Relaxed structures: Fe3CoPt2Ni2

In Fe3CoPt2Ni2, one Fe atom in 12 (next to 4 Fe, 4 Ni and 4 Pt) was replaced by Al or Cu. All runs used one cell of 32 atoms, in which the atoms and the lattice relaxed.

Al substituting for Fe (next to 4 Fe, 4 Ni and 4 Pt) in Fe3CoPt2Ni2 (Pmmm), 1 in 12, spin-polarized, relaxed in PBEsol:
{"group": "Fmmm", "cell": {"a": 7.405, "b": 14.403, "c": 14.529}, "sites": [["Al", "4a", 0, 0, 0], ["Co", "16j", 0.25, 0.25, 0.1255], ["Fe", "4b", 0, 0, 0.5], ["Fe", "8i", 0, 0, 0.2496], ["Fe", "16k", 0.25, 0.1263, 0.25], ["Fe", "16o", 0.2452, 0.1309, 0.5], ["Ni", "8c", 0, 0.25, 0.25], ["Ni", "8h", 0, 0.2498, 0.5], ["Ni", "16n", 0.2469, 0, 0.3749], ["Pt", "16m", 0, 0.1256, 0.1243], ["Pt", "16m", 0, 0.1261, 0.3745]]}

Al substituting for Fe (next to 4 Fe, 4 Ni and 4 Pt) in Fe3CoPt2Ni2 (Pmmm), 1 in 12, spin-polarized, relaxed in r2SCAN:
{"group": "Fmmm", "cell": {"a": 7.474, "b": 14.587, "c": 14.697}, "sites": [["Al", "4b", 0, 0, 0.5], ["Co", "16k", 0.25, 0.1257, 0.25], ["Fe", "4a", 0, 0, 0], ["Fe", "8h", 0, 0.2499, 0.5], ["Fe", "16j", 0.25, 0.25, 0.128], ["Fe", "16n", 0.2463, 0, 0.1324], ["Ni", "8c", 0, 0.25, 0.25], ["Ni", "8i", 0, 0, 0.2502], ["Ni", "16o", 0.2474, 0.1232, 0], ["Pt", "16m", 0, 0.124, 0.3745], ["Pt", "16m", 0, 0.1254, 0.1265]]}

Cu substituting for Fe (next to 4 Fe, 4 Ni and 4 Pt) in Fe3CoPt2Ni2 (Pmmm), 1 in 12, spin-polarized, relaxed in PBEsol:
{"group": "Fmmm", "cell": {"a": 7.364, "b": 14.408, "c": 14.555}, "sites": [["Co", "16j", 0.25, 0.25, 0.1245], ["Cu", "4b", 0, 0, 0.5], ["Fe", "4a", 0, 0, 0], ["Fe", "8i", 0, 0, 0.2491], ["Fe", "16k", 0.25, 0.1272, 0.25], ["Fe", "16o", 0.2498, 0.1284, 0], ["Ni", "8c", 0, 0.25, 0.25], ["Ni", "8h", 0, 0.2496, 0.5], ["Ni", "16n", 0.2486, 0, 0.1255], ["Pt", "16m", 0, 0.1256, 0.3746], ["Pt", "16m", 0, 0.1262, 0.1246]]}

Cu substituting for Fe (next to 4 Fe, 4 Ni and 4 Pt) in Fe3CoPt2Ni2 (Pmmm), 1 in 12, spin-polarized, relaxed in r2SCAN:
{"group": "Fmmm", "cell": {"a": 7.442, "b": 14.638, "c": 14.651}, "sites": [["Co", "16k", 0.25, 0.1246, 0.25], ["Cu", "4b", 0, 0, 0.5], ["Fe", "4a", 0, 0, 0], ["Fe", "8h", 0, 0.2483, 0], ["Fe", "16j", 0.25, 0.25, 0.1292], ["Fe", "16n", 0.2498, 0, 0.3705], ["Ni", "8c", 0, 0.25, 0.25], ["Ni", "8i", 0, 0, 0.2505], ["Ni", "16o", 0.2499, 0.1243, 0], ["Pt", "16m", 0, 0.1248, 0.1267], ["Pt", "16m", 0, 0.1251, 0.3745]]}
